Relaxed structures: SiGe

Films of SiGe with (110) faces were cut to different thicknesses. Hydrogen caps every broken bond. The in-plane lattice was held at the bulk's, and all atoms relaxed.

The (110) surface of SiGe (F-43m), 6.0 Å film, hydrogen-capped, relaxed in PBE (Quantum ESPRESSO):
10
Lattice="5.6001 0 0 0 3.9599 0 0 0 19.5164" pbc="T T F"
H 0.517 0 6.545
H 3.644 1.98 6.582
Ge 1.413 0 7.814
Si 2.779 1.98 7.812
Si 5.591 0 9.758
Ge 4.198 1.98 9.758
Ge 1.413 0 11.703
Si 2.779 1.98 11.705
H 3.644 1.98 12.934
H 0.517 0 12.971

The (110) surface of SiGe (F-43m), 9.9 Å film, hydrogen-capped, relaxed in PBE (Quantum ESPRESSO):
14
Lattice="5.6001 0 0 0 3.9599 0 0 0 23.4853" pbc="T T F"
H 0.518 0 6.551
H 3.645 1.98 6.588
Ge 1.415 0 7.82
Si 2.779 1.98 7.818
Si 5.595 0 9.768
Ge 4.198 1.98 9.769
Ge 1.397 0 11.743
Si 2.798 1.98 11.743
Si 5.595 0 13.717
Ge 4.198 1.98 13.717
Ge 1.415 0 15.665
Si 2.779 1.98 15.668
H 0.518 0 16.935
H 3.645 1.98 16.897
